Relaxed structures: Y3ScAg2

Films of Y3ScAg2 were cut with (110) or (101) faces. Each has the bulk's composition, and bare surfaces. Indices refer to the conventional cell of the ordered crystal (P4/mmm). On the cubic axes of the simpler crystal in which Sc and Ag aren't told apart, (110) is of the type {110} and (101) is of the type {310}. The in-plane lattice was held at the bulk's, and all atoms relaxed.

Y3ScAg2 (P4/mmm), relaxed in PBEsol:
{"group": "P4/mmm", "cell": {"a": 3.549, "c": 11.668}, "sites": [["Ag", "2h", 0.5, 0.5, 0.1565], ["Sc", "1d", 0.5, 0.5, 0.5], ["Y", "1a", 0, 0, 0], ["Y", "2g", 0, 0, 0.3105]]}

The (110) surface of Y3ScAg2 (P4/mmm), 10.1 Å film, relaxed in r2SCAN:
24
Lattice="11.8405 0 0 0 5.0927 0 0 0 20.5463" pbc="T T F"
Y 0 2.546 6.364
Ag 1.854 0 6.613
Ag 9.986 0 6.613
Y 3.621 2.546 6.563
Y 8.219 2.546 6.563
Sc 5.92 0 6.853
Ag 1.728 2.546 8.892
Sc 5.92 2.546 8.876
Ag 10.112 2.546 8.892
Y 0 0 8.976
Y 3.611 0 9.061
Y 8.229 0 9.061
Y 3.611 2.546 11.486
Y 8.229 2.546 11.486
Y 0 2.546 11.57
Ag 1.728 0 11.655
Sc 5.92 0 11.67
Ag 10.112 0 11.655
Sc 5.92 2.546 13.694
Ag 1.854 2.546 13.933
Ag 9.986 2.546 13.933
Y 3.621 0 13.983
Y 8.219 0 13.983
Y 0 0 14.182

The (110) surface of Y3ScAg2 (P4/mmm), 10.1 Å film, relaxed in PBEsol:
24
Lattice="11.6695 0 0 0 5.0192 0 0 0 20.5463" pbc="T T F"
Y 0 2.51 6.399
Y 3.58 2.51 6.601
Y 8.09 2.51 6.601
Ag 1.826 0 6.67
Ag 9.844 0 6.67
Sc 5.835 0 6.873
Ag 1.711 2.51 8.897
Sc 5.835 2.51 8.893
Ag 9.958 2.51 8.897
Y 0 0 9.006
Y 3.59 0 9.084
Y 8.079 0 9.084
Y 0 2.51 11.541
Y 3.59 2.51 11.463
Y 8.079 2.51 11.463
Ag 1.711 0 11.649
Ag 9.958 0 11.649
Sc 5.835 0 11.654
Sc 5.835 2.51 13.673
Y 3.58 0 13.945
Y 8.09 0 13.945
Ag 1.826 2.51 13.876
Ag 9.844 2.51 13.876
Y 0 0 14.147

The (101) surface of Y3ScAg2 (P4/mmm), 13.6 Å film, relaxed in r2SCAN:
24
Lattice="12.376 0 0 0 3.6011 0 0 0 25.5389" pbc="T T F"
Y 7.838 0 6.668
Ag 1.581 1.801 6.659
Sc 5.074 1.801 7.502
Y 11.502 0 7.609
Ag 9.219 1.801 8.618
Y 2.497 0 8.84
Y 6.745 0 9.902
Ag 0.121 1.801 9.96
Y 10.217 0 11.03
Sc 4.071 1.801 11.08
Y 1.352 0 12.157
Ag 7.932 1.801 12.254
Ag 11.513 1.801 13.285
Y 5.716 0 13.382
Y 9.228 0 14.509
Sc 2.997 1.801 14.459
Y 0.324 0 15.637
Ag 6.947 1.801 15.579
Y 4.572 0 16.699
Ag 10.225 1.801 16.921
Y 7.943 0 17.93
Sc 1.995 1.801 18.037
Y 11.607 0 18.871
Ag 5.488 1.801 18.88

The (101) surface of Y3ScAg2 (P4/mmm), 13.6 Å film, relaxed in PBEsol:
24
Lattice="12.1972 0 0 0 3.5491 0 0 0 25.5389" pbc="T T F"
Ag 1.573 1.775 6.713
Y 7.713 0 6.768
Y 11.349 0 7.63
Sc 4.981 1.775 7.655
Ag 9.114 1.775 8.677
Y 2.421 0 8.895
Y 6.65 0 9.957
Ag 0.079 1.775 9.985
Y 10.051 0 11.046
Sc 4.03 1.775 11.079
Y 1.359 0 12.158
Ag 7.819 1.775 12.297
Ag 11.345 1.775 13.242
Y 5.608 0 13.381
Y 9.112 0 14.493
Sc 2.937 1.775 14.46
Y 0.317 0 15.582
Ag 6.888 1.775 15.554
Y 4.546 0 16.644
Ag 10.05 1.775 16.861
Y 7.815 0 17.909
Sc 1.985 1.775 17.884
Y 11.451 0 18.771
Ag 5.394 1.775 18.826
